Relaxed structures: VTaNbN3

In VTaNbN3, every V atom was replaced by Cr or Hf. Each began in the structure of VTaNbN3, and the atoms and the lattice relaxed within its symmetry.

VTaNbN3 (P3m1), unstable to distortion according to a learned potential, relaxed in PBEsol (VASP):
{"group": "P3m1", "cell": {"a": 3.035, "c": 7.414}, "sites": [["N", "1a", 0, 0, 0.0165], ["N", "1b", "1/3", "2/3", 0.6617], ["N", "1c", "2/3", "1/3", 0.3208], ["Nb", "1c", "2/3", "1/3", 0.8409], ["Ta", "1a", 0, 0, 0.4915], ["V", "1b", "1/3", "2/3", 0.1687]]}

CrTaNbN3 (P3m1), spin-polarized, unstable to distortion according to a learned potential, relaxed in PBEsol (VASP):
{"group": "P3m1", "cell": {"a": 3.063, "c": 7.258}, "sites": [["Cr", "1b", "1/3", "2/3", 0.1628], ["N", "1a", 0, 0, 0.0199], ["N", "1b", "1/3", "2/3", 0.6634], ["N", "1c", "2/3", "1/3", 0.3206], ["Nb", "1c", "2/3", "1/3", 0.8388], ["Ta", "1a", 0, 0, 0.4945]]}

HfTaNbN3 (P3m1), unstable to distortion according to a learned potential, relaxed in PBEsol (VASP):
{"group": "P3m1", "cell": {"a": 3.121, "c": 7.65}, "sites": [["Hf", "1b", "1/3", "2/3", 0.166], ["N", "1a", 0, 0, 0.9997], ["N", "1b", "1/3", "2/3", 0.6621], ["N", "1c", "2/3", "1/3", 0.3374], ["Nb", "1c", "2/3", "1/3", 0.8322], ["Ta", "1a", 0, 0, 0.5026]]}

HfTaNbN3 (P3m1), held on the lattice of VTaNbN3, relaxed in PBEsol (VASP):
{"group": "P3m1", "cell": {"a": 3.035, "c": 7.414}, "sites": [["Hf", "1b", "1/3", "2/3", 0.1659], ["N", "1a", 0, 0, 0.9985], ["N", "1b", "1/3", "2/3", 0.6639], ["N", "1c", "2/3", "1/3", 0.3372], ["Nb", "1c", "2/3", "1/3", 0.8321], ["Ta", "1a", 0, 0, 0.5024]]}
